Relaxed structures: NaAg3ZrSe4

In NaAg3ZrSe4, one Na atom in 4 was replaced by Sr or Pb. All runs used one cell of 36 atoms, in which the atoms and the lattice relaxed.

Sr substituting for Na in NaAg3ZrSe4 (P-43m), 1 in 4, relaxed in r2SCAN (VASP):
{"group": "I-43m", "cell": {"a": 12.697}, "sites": [["Ag", "24g", 0.0012, 0.253, 0.747], ["Na", "6b", 0, 0, 0.5], ["Se", "8c", 0.1364, 0.1364, 0.8636], ["Se", "24g", 0.1318, 0.1318, 0.3653], ["Sr", "2a", 0, 0, 0], ["Zr", "8c", 0.2469, 0.2469, 0.2469]]}

Sr substituting for Na in NaAg3ZrSe4 (P-43m), 1 in 4, relaxed in PBEsol (VASP):
{"group": "I-43m", "cell": {"a": 12.533}, "sites": [["Ag", "24g", 0.001, 0.2524, 0.7476], ["Na", "6b", 0, 0, 0.5], ["Se", "8c", 0.1355, 0.1355, 0.8645], ["Se", "24g", 0.1314, 0.1314, 0.3664], ["Sr", "2a", 0, 0, 0], ["Zr", "8c", 0.2472, 0.2472, 0.2472]]}

Pb substituting for Na in NaAg3ZrSe4 (P-43m), 1 in 4, relaxed in r2SCAN (VASP):
{"group": "I-43m", "cell": {"a": 12.664}, "sites": [["Ag", "24g", 0.0016, 0.2523, 0.7477], ["Na", "6b", 0, 0, 0.5], ["Pb", "2a", 0, 0, 0], ["Se", "8c", 0.1357, 0.1357, 0.8643], ["Se", "24g", 0.1315, 0.1315, 0.3658], ["Zr", "8c", 0.2468, 0.2468, 0.2468]]}

Pb substituting for Na in NaAg3ZrSe4 (P-43m), 1 in 4, relaxed in PBEsol (VASP):
{"group": "I-43m", "cell": {"a": 12.503}, "sites": [["Ag", "24g", 0.0012, 0.2519, 0.7481], ["Na", "6b", 0, 0, 0.5], ["Pb", "2a", 0, 0, 0], ["Se", "8c", 0.1346, 0.1346, 0.8654], ["Se", "24g", 0.1312, 0.1312, 0.3668], ["Zr", "8c", 0.2473, 0.2473, 0.2473]]}
